Relaxed structures: LiNbFeSn

One point defect at a time was put into LiNbFeSn: Nb-on-Fe antisite; Sn-on-Fe antisite; Sn-on-Nb antisite. The perfect cell has 32 atoms. Its lattice was held, and the atoms relaxed.

LiNbFeSn (F-43m), relaxed in r2SCAN+rVV10:
{"group": "F-43m", "cell": {"a": 6.102}, "sites": [["Fe", "4b", 0, 0, 0.5], ["Li", "4a", 0, 0, 0], ["Nb", "4d", 0.25, 0.25, 0.75], ["Sn", "4c", 0.25, 0.25, 0.25]]}

A neutral Nb-on-Fe antisite in LiNbFeSn (F-43m), 32-atom cell, spin-polarized, relaxed in r2SCAN (doubtful):
{"group": "F-43m", "cell": {"a": 12.238}, "sites": [["Fe", "4c", 0.25, 0.25, 0.25], ["Fe", "24f", 0, 0, 0.2494], ["Li", "4a", 0, 0, 0], ["Li", "4b", 0, 0, 0.5], ["Li", "24g", 0.0032, 0.25, 0.75], ["Nb", "4d", 0.25, 0.25, 0.75], ["Nb", "16e", 0.1207, 0.1207, 0.6207], ["Nb", "16e", 0.1254, 0.1254, 0.1254], ["Sn", "16e", 0.1214, 0.1214, 0.8786], ["Sn", "16e", 0.1262, 0.1262, 0.3738]]}

A neutral Nb-on-Fe antisite in LiNbFeSn (F-43m), 32-atom cell, spin-polarized, relaxed in PBEsol (doubtful):
{"group": "F-43m", "cell": {"a": 12.168}, "sites": [["Fe", "4c", 0.25, 0.25, 0.25], ["Fe", "24f", 0, 0, 0.2507], ["Li", "4a", 0, 0, 0], ["Li", "4b", 0, 0, 0.5], ["Li", "24g", 0.0024, 0.25, 0.75], ["Nb", "4d", 0.25, 0.25, 0.75], ["Nb", "16e", 0.12, 0.12, 0.62], ["Nb", "16e", 0.1251, 0.1251, 0.1251], ["Sn", "16e", 0.1218, 0.1218, 0.8782], ["Sn", "16e", 0.1264, 0.1264, 0.3736]]}

A neutral Nb-on-Fe antisite in LiNbFeSn (F-43m), 32-atom cell, spin-polarized, relaxed in r2SCAN+rVV10 (doubtful):
{"group": "F-43m", "cell": {"a": 12.203}, "sites": [["Fe", "4c", 0.25, 0.25, 0.25], ["Fe", "24f", 0, 0, 0.2495], ["Li", "4a", 0, 0, 0], ["Li", "4b", 0, 0, 0.5], ["Li", "24g", 0.0031, 0.25, 0.75], ["Nb", "4d", 0.25, 0.25, 0.75], ["Nb", "16e", 0.1207, 0.1207, 0.6207], ["Nb", "16e", 0.1253, 0.1253, 0.1253], ["Sn", "16e", 0.1214, 0.1214, 0.8786], ["Sn", "16e", 0.1262, 0.1262, 0.3738]]}

A neutral Sn-on-Fe antisite in LiNbFeSn (F-43m), 32-atom cell, spin-polarized, relaxed in r2SCAN (doubtful):
{"group": "F-43m", "cell": {"a": 12.238}, "sites": [["Fe", "4c", 0.25, 0.25, 0.25], ["Fe", "24f", 0, 0, 0.2492], ["Li", "4a", 0, 0, 0], ["Li", "4b", 0, 0, 0.5], ["Li", "24g", 0.0017, 0.25, 0.75], ["Nb", "16e", 0.1183, 0.1183, 0.6183], ["Nb", "16e", 0.1257, 0.1257, 0.1257], ["Sn", "4d", 0.25, 0.25, 0.75], ["Sn", "16e", 0.1176, 0.1176, 0.8824], ["Sn", "16e", 0.1262, 0.1262, 0.3738]]}

A neutral Sn-on-Fe antisite in LiNbFeSn (F-43m), 32-atom cell, spin-polarized, relaxed in PBEsol (doubtful):
{"group": "F-43m", "cell": {"a": 12.168}, "sites": [["Fe", "4c", 0.25, 0.25, 0.25], ["Fe", "24f", 0, 0, 0.2504], ["Li", "4a", 0, 0, 0], ["Li", "4b", 0, 0, 0.5], ["Li", "24g", 0.0017, 0.25, 0.75], ["Nb", "16e", 0.1189, 0.1189, 0.6189], ["Nb", "16e", 0.1262, 0.1262, 0.1262], ["Sn", "4d", 0.25, 0.25, 0.75], ["Sn", "16e", 0.1178, 0.1178, 0.8822], ["Sn", "16e", 0.1258, 0.1258, 0.3742]]}

A neutral Sn-on-Fe antisite in LiNbFeSn (F-43m), 32-atom cell, spin-polarized, relaxed in r2SCAN+rVV10 (doubtful):
{"group": "F-43m", "cell": {"a": 12.203}, "sites": [["Fe", "4c", 0.25, 0.25, 0.25], ["Fe", "24f", 0, 0, 0.2493], ["Li", "4a", 0, 0, 0], ["Li", "4b", 0, 0, 0.5], ["Li", "24g", 0.0017, 0.25, 0.75], ["Nb", "16e", 0.1183, 0.1183, 0.6183], ["Nb", "16e", 0.1257, 0.1257, 0.1257], ["Sn", "4d", 0.25, 0.25, 0.75], ["Sn", "16e", 0.1176, 0.1176, 0.8824], ["Sn", "16e", 0.1262, 0.1262, 0.3738]]}

A neutral Sn-on-Nb antisite in LiNbFeSn (F-43m), 32-atom cell, spin-polarized, relaxed in r2SCAN (doubtful):
{"group": "F-43m", "cell": {"a": 12.238}, "sites": [["Fe", "16e", 0.122, 0.122, 0.878], ["Fe", "16e", 0.1252, 0.1252, 0.3748], ["Li", "16e", 0.1237, 0.1237, 0.1237], ["Li", "16e", 0.1276, 0.1276, 0.6276], ["Nb", "4c", 0.25, 0.25, 0.25], ["Nb", "24f", 0, 0, 0.2497], ["Sn", "4a", 0, 0, 0], ["Sn", "4b", 0, 0, 0.5], ["Sn", "4d", 0.25, 0.25, 0.75], ["Sn", "24g", 0.0025, 0.25, 0.25]]}

A neutral Sn-on-Nb antisite in LiNbFeSn (F-43m), 32-atom cell, spin-polarized, relaxed in PBEsol:
{"group": "F-43m", "cell": {"a": 12.168}, "sites": [["Fe", "16e", 0.1221, 0.1221, 0.8779], ["Fe", "16e", 0.1251, 0.1251, 0.3749], ["Li", "16e", 0.1239, 0.1239, 0.1239], ["Li", "16e", 0.1273, 0.1273, 0.6273], ["Nb", "4c", 0.25, 0.25, 0.25], ["Nb", "24f", 0, 0, 0.25], ["Sn", "4a", 0, 0, 0], ["Sn", "4b", 0, 0, 0.5], ["Sn", "4d", 0.25, 0.25, 0.75], ["Sn", "24g", 0.0032, 0.25, 0.25]]}

A neutral Sn-on-Nb antisite in LiNbFeSn (F-43m), 32-atom cell, spin-polarized, relaxed in r2SCAN+rVV10 (doubtful):
{"group": "F-43m", "cell": {"a": 12.203}, "sites": [["Fe", "16e", 0.1221, 0.1221, 0.8779], ["Fe", "16e", 0.1252, 0.1252, 0.3748], ["Li", "16e", 0.1237, 0.1237, 0.1237], ["Li", "16e", 0.1275, 0.1275, 0.6275], ["Nb", "4c", 0.25, 0.25, 0.25], ["Nb", "24f", 0, 0, 0.2498], ["Sn", "4a", 0, 0, 0], ["Sn", "4b", 0, 0, 0.5], ["Sn", "4d", 0.25, 0.25, 0.75], ["Sn", "24g", 0.0025, 0.25, 0.25]]}
